Relaxed structures: CuSe2

Films of CuSe2 with (001) faces were cut to different thicknesses. Each has the bulk's composition, and bare surfaces. The in-plane lattice was held at the bulk's, and all atoms relaxed.

The (001) surface of CuSe2 (Pa-3), 6.1 Å film, relaxed in PBEsol (GPAW):
12
Lattice="6.0551 0 0 0 6.0551 0 0 0 17.3894" pbc="T T F"
Se 5.276 0.768 6.48
Se 3.807 3.795 6.48
Cu 5.905 2.979 7.429
Cu 3.178 6.006 7.429
Se 2.302 2.309 7.607
Se 0.726 5.336 7.607
Se 5.33 2.309 9.783
Se 3.753 5.336 9.783
Cu 2.877 2.979 9.96
Cu 0.15 6.006 9.96
Se 2.249 0.768 10.91
Se 0.779 3.795 10.91

The (001) surface of CuSe2 (Pa-3), 12.1 Å film, relaxed in PBEsol (GPAW):
24
Lattice="6.0551 0 0 0 6.0551 0 0 0 23.4445" pbc="T T F"
Se 5.313 0.81 6.509
Se 3.77 3.837 6.509
Cu 3.13 0.035 7.362
Cu 5.952 3.062 7.362
Se 2.325 2.399 7.722
Se 0.703 5.426 7.722
Se 5.359 2.266 9.597
Se 3.724 5.293 9.597
Cu 2.997 2.952 10.171
Cu 0.031 5.979 10.171
Se 2.351 0.622 10.922
Se 0.677 3.649 10.922
Se 5.378 0.622 12.522
Se 3.705 3.649 12.522
Cu 6.024 2.952 13.273
Cu 3.058 5.979 13.273
Se 2.331 2.266 13.848
Se 0.696 5.293 13.848
Se 5.353 2.399 15.722
Se 3.73 5.426 15.722
Cu 0.103 0.035 16.083
Cu 2.925 3.062 16.083
Se 2.285 0.81 16.936
Se 0.742 3.837 16.936
